Orthorhombic WMoS3O from first principles

This crystal was built from WMoO4 (P-1; itself made from WO2 by substitution) by replacing 75% of the O by S in an ordered pattern, then rearranging the S and O atoms into a pattern of space group Ima2.

How was it computed?
r2SCAN: meta-GGA DFT (VASP), gave the structure
PBEsol: plane-wave DFT (VASP), relaxed for itself
CHGNet 0.3.0: machine-learned potential, relaxed for itself

Computing times, on virtual CPUs of a shared server
Method | k-points | One run
r2SCAN (VASP) | 6×6×6 | not given
r2SCAN (GPAW) | 6×6×6 | 11 min on 8 CPUs
PBEsol (VASP) | 6×6×6 | not given
TPSS (VASP) | 6×6×6 | not given
CHGNet 0.3.0 | n/a | under 1 s on 1 CPU
One run is the wall time to compute the 12-atom cell from scratch, at fixed geometry with those k-points, plus any analysis of its bands, orbitals and charges, which differs between methods.

A machine-learned potential finds that this structure, once disturbed, distorts and gains at least 13 meV per atom. The formation energy's elemental references include the S8 molecule. The density of states is a broadened average over interpolated bands, and can be 20% or more from the value at the Fermi level itself.

Where are the atoms?
data_WMoS3O
_symmetry_space_group_name_H-M 'Imma'
_symmetry_Int_Tables_number 74
_cell_length_a 6.256
_cell_length_b 8.322
_cell_length_c 7.599
_cell_angle_alpha 90
_cell_angle_beta 90
_cell_angle_gamma 90
loop_
_atom_site_label
_atom_site_fract_x
_atom_site_fract_y
_atom_site_fract_z
S1 0 0.25 0.526
O1 0 0.75 0.0463
S2 0.25 0.0361 0.25
Mo1 0.25 0.25 0.75
W1 0 0.25 0.2122

What does the calculation predict?
Property | Method and value
Formation energy (eV/atom) | r2SCAN gives −0.748, PBEsol gives −0.732
Volume per atom (Å³) | r2SCAN gives 16.48, PBEsol gives 16.06, CHGNet 0.3.0 gives 17.57
Density of states within 0.4 eV of E_F (states/eV per atom) | r2SCAN gives 0.60, PBEsol gives 0.59

It has no band gap in r2SCAN, and the states at the Fermi level are mainly Mo d and W d.

What is known of its stability?
At 0 K, CHGNet 0.3.0 finds it unstable, with imaginary vibration at the zone centre (down to 74i cm⁻¹). In r2SCAN another ordering, of space group P1, lies 145 meV/atom lower.